Relaxed structures: MoVN2

Hydrostatic pressure was applied to MoVN2. The atoms and the lattice relaxed at each pressure.

MoVN2 (P4/mmm), unstable to distortion according to a learned potential, relaxed in PBEsol (VASP):
{"group": "P4/mmm", "cell": {"a": 2.969, "c": 4.196}, "sites": [["Mo", "1b", 0, 0, 0.5], ["N", "1a", 0, 0, 0], ["N", "1d", 0.5, 0.5, 0.5], ["V", "1c", 0.5, 0.5, 0]]}

MoVN2 (P4/mmm), at 5 GPa, relaxed in PBEsol (VASP):
{"group": "P4/mmm", "cell": {"a": 2.956, "c": 4.177}, "sites": [["Mo", "1b", 0, 0, 0.5], ["N", "1a", 0, 0, 0], ["N", "1d", 0.5, 0.5, 0.5], ["V", "1c", 0.5, 0.5, 0]]}

MoVN2 (P4/mmm), at 10 GPa, relaxed in PBEsol (VASP):
{"group": "P4/mmm", "cell": {"a": 2.943, "c": 4.159}, "sites": [["Mo", "1b", 0, 0, 0.5], ["N", "1a", 0, 0, 0], ["N", "1d", 0.5, 0.5, 0.5], ["V", "1c", 0.5, 0.5, 0]]}

MoVN2 (P4/mmm), at 15 GPa, relaxed in PBEsol (VASP):
{"group": "P4/mmm", "cell": {"a": 2.931, "c": 4.142}, "sites": [["Mo", "1b", 0, 0, 0.5], ["N", "1a", 0, 0, 0], ["N", "1d", 0.5, 0.5, 0.5], ["V", "1c", 0.5, 0.5, 0]]}

MoVN2 (P4/mmm), at 20 GPa, relaxed in PBEsol (VASP):
{"group": "P4/mmm", "cell": {"a": 2.919, "c": 4.125}, "sites": [["Mo", "1b", 0, 0, 0.5], ["N", "1a", 0, 0, 0], ["N", "1d", 0.5, 0.5, 0.5], ["V", "1c", 0.5, 0.5, 0]]}
